Relaxed structures: PbSn2

In PbSn2, every Pb atom was replaced by Ga, In or Sb. Each began in the structure of PbSn2, and the atoms and the lattice relaxed within its symmetry.

PbSn2 (P2), unstable to distortion according to a learned potential, relaxed in PBEsol:
{"group": "P2", "cell": {"a": 3.194, "b": 25.372, "c": 4.491, "beta": 110.75}, "sites": [["Pb", "1a", 0, 0.669, 0], ["Pb", "1b", 0, 0.5787, 0.5], ["Pb", "1d", 0.5, 0.4104, 0.5], ["Pb", "1d", 0.5, 0.7587, 0.5], ["Sn", "1a", 0, 0.0036, 0], ["Sn", "1a", 0, 0.3245, 0], ["Sn", "1b", 0, 0.2454, 0.5], ["Sn", "1b", 0, 0.923, 0.5], ["Sn", "1c", 0.5, 0.1643, 0], ["Sn", "1c", 0.5, 0.4948, 0], ["Sn", "1c", 0.5, 0.8437, 0], ["Sn", "1d", 0.5, 0.0841, 0.5]]}

GaSn2 (P2), unstable to distortion according to a learned potential, relaxed in PBEsol:
{"group": "P2", "cell": {"a": 3.103, "b": 22.176, "c": 4.477, "beta": 109.77}, "sites": [["Ga", "1a", 0, 0.6597, 0], ["Ga", "1b", 0, 0.5981, 0.5], ["Ga", "1d", 0.5, 0.439, 0.5], ["Ga", "1d", 0.5, 0.721, 0.5], ["Sn", "1a", 0, 0.3599, 0], ["Sn", "1a", 0, 0.9877, 0], ["Sn", "1b", 0, 0.2661, 0.5], ["Sn", "1b", 0, 0.8949, 0.5], ["Sn", "1c", 0.5, 0.1731, 0], ["Sn", "1c", 0.5, 0.5194, 0], ["Sn", "1c", 0.5, 0.8009, 0], ["Sn", "1d", 0.5, 0.0803, 0.5]]}

InSn2 (P2), relaxed in PBEsol:
{"group": "P2", "cell": {"a": 3.116, "b": 25.134, "c": 4.366, "beta": 110.52}, "sites": [["In", "1a", 0, 0.6656, 0], ["In", "1b", 0, 0.5805, 0.5], ["In", "1d", 0.5, 0.417, 0.5], ["In", "1d", 0.5, 0.7504, 0.5], ["Sn", "1a", 0, 0.0008, 0], ["Sn", "1a", 0, 0.3338, 0], ["Sn", "1b", 0, 0.2512, 0.5], ["Sn", "1b", 0, 0.9166, 0.5], ["Sn", "1c", 0.5, 0.1675, 0], ["Sn", "1c", 0.5, 0.4989, 0], ["Sn", "1c", 0.5, 0.8339, 0], ["Sn", "1d", 0.5, 0.084, 0.5]]}

SbSn2 (P2), relaxed in PBEsol:
{"group": "P2", "cell": {"a": 3.145, "b": 25.233, "c": 4.408, "beta": 110.48}, "sites": [["Sb", "1a", 0, 0.3325, 0], ["Sb", "1b", 0, 0.2473, 0.5], ["Sb", "1b", 0, 0.5857, 0.5], ["Sb", "1d", 0.5, 0.4176, 0.5], ["Sn", "1a", 0, 0.6694, 0], ["Sn", "1a", 0, 0.999, 0], ["Sn", "1b", 0, 0.9165, 0.5], ["Sn", "1c", 0.5, 0.1636, 0], ["Sn", "1c", 0.5, 0.5017, 0], ["Sn", "1c", 0.5, 0.834, 0], ["Sn", "1d", 0.5, 0.0812, 0.5], ["Sn", "1d", 0.5, 0.7516, 0.5]]}

SbSn2 (P2), held on the lattice of PbSn2, relaxed in PBEsol:
{"group": "P2", "cell": {"a": 3.192, "b": 25.373, "c": 4.494, "beta": 110.78}, "sites": [["Sb", "1a", 0, 0.6674, 0], ["Sb", "1b", 0, 0.5828, 0.5], ["Sb", "1d", 0.5, 0.4147, 0.5], ["Sb", "1d", 0.5, 0.7522, 0.5], ["Sn", "1a", 0, 0.0008, 0], ["Sn", "1a", 0, 0.3313, 0], ["Sn", "1b", 0, 0.2486, 0.5], ["Sn", "1b", 0, 0.9183, 0.5], ["Sn", "1c", 0.5, 0.1663, 0], ["Sn", "1c", 0.5, 0.4986, 0], ["Sn", "1c", 0.5, 0.8358, 0], ["Sn", "1d", 0.5, 0.0833, 0.5]]}
